Tetragonal HfZrPt12Ag2 from first principles

HfZrPt12Ag2 was derived from HfPt6Ag (P4/mmm) by replacing 50% of the Hf by Zr in an ordered pattern.

The geometry is from PBEsol (VASP, 450 eV cutoff) under symmetry constraints. Single-point runs followed with SCAN+rVV10 (VASP). Values from the machine-learned potential PET-OMat-S follow a separate relaxation.

Computing times, on virtual CPUs of a shared Intel Xeon server
Method | k-points | One run
PBEsol (VASP) | 6×6×6 | not given
SCAN+rVV10 (VASP) | 6×6×6 | not given
r2SCAN (GPAW) | 6×6×6 | 16 min on 8 CPUs
PET-OMat-S | n/a | under 1 s on 1 CPU
One run is the wall time to compute the 16-atom cell from scratch, at fixed geometry with those k-points, plus any analysis of its bands, orbitals and charges, which differs between methods.

SCAN+rVV10 is the meta-GGA SCAN with nonlocal correlation for dispersion forces. The density of states is a broadened average over interpolated bands, and can be 20% or more from the value at the Fermi level itself. The k-mesh alone can make changes of about 3% in the density of states, so its trend here is hardly resolved.

Formation energy (eV/atom): PBEsol gives −0.560, PET-OMat-S gives −0.564
Volume per atom (Å³): PBEsol gives 15.57, PET-OMat-S gives 16.22
Bulk modulus (GPa): PET-OMat-S gives 204
Density of states within 0.4 eV of E_F (states/eV per atom): PBEsol gives 0.79, SCAN+rVV10 gives 0.72

It has no band gap in PBEsol, and the states at the Fermi level are mainly Pt d.

At 0 K, PET-OMat-S finds no imaginary vibration in a supercell of 64 atoms.

The crystal is tetragonal (I4/mmm). Its primitive cell in POSCAR format:
HfZrPt12Ag2
1.0
3.9702 -3.9702 0
-3.9702 -3.9702 0
-3.9702 0 -7.9006
Ag Zr Hf Pt
2 1 1 12
Direct
0.7507 0.2493 0.5013
0.2493 0.7507 0.4987
0 0 0
0.5 0.5 0
0.5 0 0
0 0.5 0
0.25 0.25 0.5
0.75 0.75 0.5
0.127 0.3748 0.7522
0.6252 0.873 0.7522
0.873 0.6252 0.2478
0.3748 0.127 0.2478
0.127 0.873 0.7522
0.6252 0.3748 0.7522
0.873 0.127 0.2478
0.3748 0.6252 0.2478